Computed properties of YNb (Cm)

The starting structure is that of Zr (Ibam), with Zr replaced by equal parts of Y and Nb in one ordered arrangement.

Structure relaxed by PBE in the program Quantum ESPRESSO. Relaxed separately: the machine-learned potential MACE-MPA-0.

Computing times, on virtual CPUs of a shared server
Method | k-points | One run
PBE (Quantum ESPRESSO) | 8×8×8 | 3.2 min on 8 CPUs
MACE-MPA-0 | n/a | under 1 s on 1 CPU
One run is the wall time to compute the 6-atom cell from scratch, at fixed geometry with those k-points, plus any analysis of its bands, orbitals and charges, which differs between methods.

The density of states is a broadened average over interpolated bands, and can be 20% or more from the value at the Fermi level itself.

data_YNb
_symmetry_space_group_name_H-M 'Cm'
_symmetry_Int_Tables_number 8
_cell_length_a 9.317
_cell_length_b 6.008
_cell_length_c 6.043
_cell_angle_alpha 90
_cell_angle_beta 119.24
_cell_angle_gamma 90
loop_
_atom_site_label
_atom_site_fract_x
_atom_site_fract_y
_atom_site_fract_z
Y1 0.7216 0 0.5885
Y2 0.1344 0 0.7492
Y3 0.3333 0 0.4086
Nb1 0.0005 0.2841 0.0473
Nb2 0.8098 0 0.1591

Property | Method and value
Formation energy (eV/atom) | PBE gives 0.297, MACE-MPA-0 gives 0.263
Volume per atom (Å³) | PBE gives 24.60, MACE-MPA-0 gives 24.71
Bulk modulus (GPa) | MACE-MPA-0 gives 69
Density of states at E_F (states/eV per atom) | PBE gives 1.34

It has no band gap in PBE, and the states at the Fermi level are mainly Nb d and Y d.

At 0 K, MACE-MPA-0 finds no imaginary vibration in a supercell of 48 atoms. In PBE it is unstable against its elements.